Relaxed structures: Ba2SrTi3O9

In Ba2SrTi3O9, every Ti atom was replaced by Zr, Ru or Hf. Each began in the structure of Ba2SrTi3O9, and the atoms and the lattice relaxed within its symmetry.

Ba2SrTi3O9 (P4/mmm), unstable to distortion according to a learned potential, relaxed in PBEsol (VASP):
{"group": "P4/mmm", "cell": {"a": 3.956, "c": 11.863}, "sites": [["Ba", "2h", 0.5, 0.5, 0.1691], ["O", "1b", 0, 0, 0.5], ["O", "2f", 0, 0.5, 0], ["O", "2g", 0, 0, 0.1685], ["O", "4i", 0, 0.5, 0.3401], ["Sr", "1d", 0.5, 0.5, 0.5], ["Ti", "1a", 0, 0, 0], ["Ti", "2g", 0, 0, 0.3377]]}

Ba2SrHf3O9 (P4/mmm), relaxed in PBEsol (VASP):
{"group": "P4/mmm", "cell": {"a": 4.135, "c": 12.404}, "sites": [["Ba", "2h", 0.5, 0.5, 0.1683], ["Hf", "1a", 0, 0, 0], ["Hf", "2g", 0, 0, 0.3361], ["O", "1b", 0, 0, 0.5], ["O", "2f", 0, 0.5, 0], ["O", "2g", 0, 0, 0.1677], ["O", "4i", 0, 0.5, 0.3384], ["Sr", "1d", 0.5, 0.5, 0.5]]}

Ba2SrZr3O9 (P4/mmm), held on the lattice of Ba2SrTi3O9, relaxed in PBEsol (VASP):
{"group": "P4/mmm", "cell": {"a": 3.956, "c": 11.863}, "sites": [["Ba", "2h", 0.5, 0.5, 0.1692], ["O", "1b", 0, 0, 0.5], ["O", "2f", 0, 0.5, 0], ["O", "2g", 0, 0, 0.1676], ["O", "4i", 0, 0.5, 0.3409], ["Sr", "1d", 0.5, 0.5, 0.5], ["Zr", "1a", 0, 0, 0], ["Zr", "2g", 0, 0, 0.3357]]}
